Crystal record: Pb4Zn4S7Se (Cm)

Pb4Zn4S7Se was derived from Pb4Cd4S7Se (Cm; itself made from CdS by substitution) by replacing Cd by Zn.

The geometry is from PBEsol (VASP, 450 eV cutoff) under symmetry constraints. Single-point runs followed with the hybrid HSE06@PBE (GPAW). Values from the machine-learned potential PET-OMat-S follow a separate relaxation.

Computing times, on virtual CPUs of a shared server
Method | k-points | One run
PBEsol (VASP) | 3×3×4 | not given
HSE06@PBE (GPAW) | 2×2×2 | 3.6 min on 4 CPUs
PET-OMat-S | n/a | under 1 s on 1 CPU
One run is the wall time to compute the 16-atom cell from scratch, at fixed geometry with those k-points, plus any analysis of its bands, orbitals and charges, which differs between methods.

An atom moved by 1.4 Å as the cell relaxed, so its bonds may not be those that it was built with. The HSE06@PBE k-mesh misses a band edge, which was reached by a step of 0.24 eV along the PBEsol bands. Spin-orbit coupling is left out of the properties listed below, though the crystal holds Pb. The formation energy's elemental references include the S8 molecule.

data_Pb4Zn4S7Se
_symmetry_space_group_name_H-M 'Cm'
_symmetry_Int_Tables_number 8
_cell_length_a 15.541
_cell_length_b 7.907
_cell_length_c 6.143
_cell_angle_alpha 90
_cell_angle_beta 90.19
_cell_angle_gamma 90
loop_
_atom_site_label
_atom_site_fract_x
_atom_site_fract_y
_atom_site_fract_z
S1 0.914 0 0.7449
S2 0.3378 0.2508 0.2477
S3 0.4143 0 0.7538
S4 0.0738 0.251 0.0473
S5 0.675 0 0.5466
Se1 0.1761 0 0.5487
Zn1 0.8227 0 0.4519
Zn2 0.4261 0.2527 0.951
Zn3 0.3318 0 0.4483
Pb1 0.0498 0.2555 0.5018
Pb2 0.6949 0 0.0011
Pb3 0.1962 0 0.0249

Method | Band gap (eV) | Formation energy (eV/atom) | Volume per atom (Å³) | Bulk modulus (GPa)
PBEsol | 1.71 | −0.592 | 23.59 | n/a
HSE06@PBE | 2.55 | n/a | n/a | n/a
PET-OMat-S | n/a | −0.605 | 25.01 | 43

In PBEsol the gap is indirect; the valence edge is mainly S p.

At 0 K, PET-OMat-S finds no imaginary vibration in a supercell of 32 atoms.